Relaxed structures from a DFT study of As on C's site in Si2CN4 (Aea2)

They can include metastable forms and reference structures, such as a clean host or a free molecule. Learned potentials proposed many of the starting structures, and made any amorphous part.

A periodic cell (12 C, 48 N and 24 Si atoms), relaxed in DD-RSH-CAM:
84
Lattice="10.9346 0 0 5.4673 -6.963 -7.2743 5.4673 6.963 -7.2743" pbc="T T T"
C 10.934 0.004 -14.338
C 16.403 0 -14.334
N 13.855 -1.174 -11.889
N 19.322 -1.178 -11.884
C 13.668 0.003 -11.911
C 19.136 -0.001 -11.908
N 13.48 1.18 -11.892
N 18.95 1.176 -11.89
Si 7.668 -4.143 -9.679
Si 13.134 -4.148 -9.684
Si 10.403 -2.818 -9.678
Si 15.863 -2.814 -9.679
Si 11.468 2.817 -9.679
Si 16.941 2.818 -9.677
Si 14.201 4.146 -9.679
Si 8.736 4.15 -9.684
N 10.734 -1.175 -9.466
N 16.173 -1.167 -9.462
C 10.936 0 -9.486
C 16.401 0.002 -9.479
N 11.138 1.174 -9.465
N 16.63 1.172 -9.454
N 11.634 -3.759 -8.92
N 17.101 -3.747 -8.922
N 8.9 -3.204 -8.92
N 14.364 -3.212 -8.919
N 7.506 3.216 -8.92
N 12.971 3.204 -8.921
N 10.236 3.758 -8.92
N 15.703 3.753 -8.922
Si 5.994 -4.14 -7.257
Si 11.46 -4.145 -7.254
Si 8.727 -2.815 -7.254
Si 14.195 -2.819 -7.255
Si 7.673 2.823 -7.255
Si 13.144 2.817 -7.255
Si 10.411 4.145 -7.255
Si 15.876 4.147 -7.256
C 8.203 0.004 -7.062
C 13.667 -0.001 -7.061
N 5.651 -5.782 -7.042
N 11.125 -5.786 -7.036
N 8.383 -1.174 -7.034
N 13.838 -1.18 -7.046
N 8.023 1.182 -7.049
N 13.494 1.179 -7.034
N 10.746 5.787 -7.042
N 16.216 5.789 -7.046
N 7.497 -3.758 -6.497
N 12.965 -3.763 -6.498
N 10.231 -3.201 -6.496
N 15.7 -3.199 -6.496
N 6.169 3.205 -6.496
N 11.64 3.202 -6.496
N 8.906 3.762 -6.499
N 14.372 3.763 -6.496
Si 7.671 -4.143 -4.83
Si 13.137 -4.147 -4.832
Si 4.936 -2.816 -4.829
Si 10.407 -2.817 -4.829
Si 6 2.819 -4.829
Si 11.463 2.818 -4.83
Si 8.733 4.149 -4.833
Si 14.199 4.145 -4.828
N 5.268 -1.173 -4.615
N 10.751 -1.177 -4.614
C 5.468 0.002 -4.637
C 10.935 0 -4.634
N 5.667 1.177 -4.618
N 11.118 1.178 -4.613
N 6.167 -3.759 -4.071
N 11.635 -3.764 -4.071
N 3.434 -3.206 -4.074
N 8.903 -3.202 -4.072
N 7.502 3.208 -4.074
N 12.967 3.203 -4.072
N 4.768 3.76 -4.071
N 10.235 3.765 -4.072
N 2.942 -1.169 -2.194
N 8.401 -1.177 -2.179
C 2.735 0.004 -2.207
C 8.2 -0.002 -2.209
N 2.527 1.178 -2.18
N 7.999 1.172 -2.198

A periodic cell (1 As, 11 C, 48 N and 24 Si atoms, charge +1), relaxed in HSE06:
84
Lattice="10.9346 0 0 5.4673 -6.963 -7.2743 5.4673 6.963 -7.2743" pbc="T T T"
C 16.406 -0.003 -14.312
N 19.318 -1.198 -11.903
C 13.656 0.006 -11.907
C 19.151 -0.01 -11.899
N 13.481 1.192 -11.924
N 18.99 1.176 -11.851
N 13.823 -1.179 -11.846
Si 7.687 -4.129 -9.69
Si 13.138 -4.142 -9.691
Si 10.42 -2.816 -9.698
Si 15.842 -2.794 -9.709
Si 11.458 2.809 -9.699
Si 16.964 2.798 -9.708
Si 8.743 4.14 -9.689
Si 14.184 4.125 -9.693
C 10.939 -0.004 -9.468
N 10.761 -1.188 -9.442
N 16.175 -1.171 -9.427
C 16.403 0.003 -9.45
N 11.117 1.181 -9.444
N 16.631 1.178 -9.416
N 11.633 -3.78 -8.938
N 17.108 -3.709 -8.944
N 8.913 -3.195 -8.938
N 14.367 -3.208 -8.927
N 7.506 3.214 -8.929
N 12.964 3.185 -8.938
N 15.7 3.718 -8.944
N 10.246 3.771 -8.937
Si 11.479 -4.155 -7.263
Si 6.009 -3.956 -7.257
Si 8.769 -2.803 -7.267
Si 14.179 -2.803 -7.262
Si 7.695 2.806 -7.265
Si 13.111 2.802 -7.266
Si 15.864 3.968 -7.258
Si 10.398 4.149 -7.264
N 5.498 -5.604 -7.177
N 5.433 5.619 -7.188
C 8.271 0.01 -7.062
C 13.603 -0.01 -7.057
N 11.104 -5.779 -7.01
N 8.415 -1.178 -7.027
N 13.726 -1.2 -7.042
N 8.131 1.198 -7.046
N 13.473 1.179 -7.019
N 10.773 5.774 -7.018
N 13 -3.812 -6.518
N 7.519 -3.724 -6.505
N 10.266 -3.184 -6.51
N 15.714 -3.053 -6.499
N 6.162 3.067 -6.5
N 11.611 3.179 -6.51
N 14.355 3.732 -6.505
N 8.878 3.807 -6.516
Si 13.152 -4.163 -4.844
Si 7.672 -4.133 -4.841
Si 4.93 -2.785 -4.808
Si 10.418 -2.821 -4.838
Si 6.01 2.788 -4.81
Si 11.458 2.815 -4.838
Si 14.203 4.131 -4.838
Si 8.726 4.16 -4.842
N 10.784 -1.192 -4.553
C 10.935 -0.002 -4.593
N 11.086 1.188 -4.553
N 5.299 -1.183 -4.465
C 5.471 0 -4.502
N 5.643 1.184 -4.472
N 6.152 -3.781 -4.101
N 11.636 -3.792 -4.097
N 3.42 -3.187 -4.085
N 8.9 -3.184 -4.086
N 7.52 3.185 -4.087
N 12.976 3.175 -4.085
N 4.789 3.781 -4.099
N 10.242 3.79 -4.097
N 2.946 -1.17 -2.189
C 2.756 0.01 -2.202
C 8.181 -0.012 -2.208
N 8.015 1.172 -2.188
N 8.424 -1.19 -2.141
N 2.485 1.182 -2.129
As 10.935 0.012 -0.942

A periodic cell (1 As, 11 C, 48 N and 24 Si atoms, charge +1), relaxed in DD-RSH-CAM:
84
Lattice="10.9346 0 0 5.4673 -6.963 -7.2743 5.4673 6.963 -7.2743" pbc="T T T"
C 16.406 -0.002 -14.357
N 13.482 1.191 -11.956
N 13.85 -1.166 -11.913
N 19.301 -1.206 -11.921
C 13.672 0.012 -11.945
C 19.129 -0.025 -11.93
N 18.96 1.155 -11.909
Si 7.638 -4.161 -9.669
Si 13.145 -4.147 -9.69
Si 10.414 -2.829 -9.7
Si 15.837 -2.78 -9.712
Si 11.464 2.813 -9.702
Si 16.967 2.782 -9.714
Si 8.737 4.125 -9.691
Si 14.219 4.142 -9.689
N 10.694 -1.178 -9.476
N 16.078 -1.142 -9.484
C 10.929 -0.007 -9.498
C 16.403 0.001 -9.503
N 16.726 1.144 -9.477
N 11.163 1.165 -9.48
N 11.65 -3.758 -8.936
N 17.111 -3.633 -8.925
N 8.928 -3.293 -8.938
N 14.372 -3.22 -8.921
N 7.5 3.223 -8.923
N 12.952 3.253 -8.939
N 15.694 3.643 -8.939
N 10.231 3.75 -8.935
Si 11.482 -4.155 -7.272
Si 5.983 -3.88 -7.254
Si 8.769 -2.832 -7.284
Si 14.16 -2.766 -7.272
Si 7.71 2.777 -7.271
Si 13.12 2.837 -7.279
Si 15.9 3.927 -7.278
Si 10.402 4.149 -7.27
N 11.144 -5.792 -7.061
N 8.435 -1.194 -7.115
N 13.693 -1.164 -7.1
C 8.293 -0.013 -7.128
C 13.582 0.02 -7.113
N 8.158 1.169 -7.102
N 13.461 1.204 -7.084
N 10.728 5.789 -7.068
N 5.616 5.518 -7.022
N 5.343 -5.451 -6.911
N 12.99 -3.777 -6.516
N 7.501 -3.704 -6.504
N 10.251 -3.218 -6.509
N 15.697 -2.972 -6.494
N 6.179 3.019 -6.497
N 11.635 3.219 -6.502
N 14.385 3.737 -6.511
N 8.895 3.771 -6.514
Si 13.147 -4.167 -4.853
Si 8.733 4.156 -4.851
Si 7.668 -4.125 -4.842
Si 4.926 -2.768 -4.795
Si 10.417 -2.823 -4.847
Si 6.015 2.78 -4.803
Si 11.464 2.808 -4.844
Si 14.205 4.12 -4.837
C 10.933 -0.006 -4.656
N 10.777 -1.187 -4.625
N 11.09 1.176 -4.627
C 5.467 0.004 -4.479
N 5.659 1.177 -4.456
N 5.27 -1.168 -4.432
N 6.157 -3.759 -4.097
N 11.643 -3.777 -4.094
N 3.425 -3.213 -4.079
N 8.902 -3.18 -4.085
N 12.985 3.142 -4.073
N 7.518 3.205 -4.08
N 4.783 3.761 -4.097
N 10.24 3.768 -4.092
N 2.943 -1.162 -2.231
C 2.619 -0.029 -2.175
C 8.279 0.001 -2.2
N 8 1.157 -2.225
N 8.624 -1.149 -2.101
N 2.19 1.1 -2.018
As 11.08 0.064 -0.308
